Ru2Ag2Co (R3m)

Ru2Ag2Co was built from Ru2Rh2Co (R3m; itself made from Rh by substitution) by replacing Rh by Ag.

How was it computed?
Structure relaxed by PBEsol in the program VASP. Also run on that structure: r2SCAN (VASP). Relaxed separately: the machine-learned potential MACE-MPA-0.

Computing times, on virtual CPUs of a shared Intel Xeon server
Method | k-points | One run
PBEsol (VASP) | 15×15×15 | not given
r2SCAN (VASP) | 15×15×15 | not given
MACE-MPA-0 | n/a | under 1 s on 1 CPU
PBEsol+DMFT (w2dynamics) | 14×14×14 | 13 min on 16 CPUs
One run is the wall time to compute the 5-atom cell from scratch, at fixed geometry with those k-points, plus any analysis of its bands, orbitals and charges, which differs between methods. DMFT's k-points and times are for primitive cells, which can have fewer atoms, and one run covers its bands and all the iterations of its loop.

The density of states is a broadened average over interpolated bands, and can be 20% or more from the value at the Fermi level itself. The spins were started parallel, and another order may lie lower.

Where are the atoms?
The crystal is trigonal (R3m). Its primitive cell in POSCAR format:
Ru2Ag2Co
1.0
1.3497 2.3378 0
-1.3497 2.3378 0
0 -1.5585 11.1582
Co Ru Ag
1 2 2
Direct
0.6049 0.6049 0.8148
0.9982 0.9982 0.9946
0.3932 0.3932 0.1796
0.2052 0.2052 0.6155
0.7985 0.7985 0.3955

What is known of its stability?
At 0 K, MACE-MPA-0 finds it unstable, with imaginary vibration in a supercell of 80 atoms (down to 38i cm⁻¹). In PBEsol it is unstable against its elements.

What does the calculation predict?
Formation energy (eV/atom): PBEsol gives 0.261, MACE-MPA-0 gives 0.291
Spin moment per atom (μB): PBEsol gives 0.28, r2SCAN gives 0.34
Volume per atom (Å³): PBEsol gives 14.08, MACE-MPA-0 gives 14.92
Bulk modulus (GPa): MACE-MPA-0 gives 151
Density of states at E_F (states/eV per atom): PBEsol gives 0.95, r2SCAN gives 0.79

It has no band gap in PBEsol, and the states at the Fermi level are mainly Ru d and Co d. Dynamical mean-field theory (PBEsol+DMFT in w2dynamics; U = 7.3 eV and J = 0.88 eV on Co d; U = 4.7 eV and J = 0.62 eV on Ru d) describes the paramagnet at 600 K. Such results depend on U and J. The paramagnet is a Fermi liquid. It has a mass enhancement of 1.7 and unscreened d moments of up to 0.8 μB.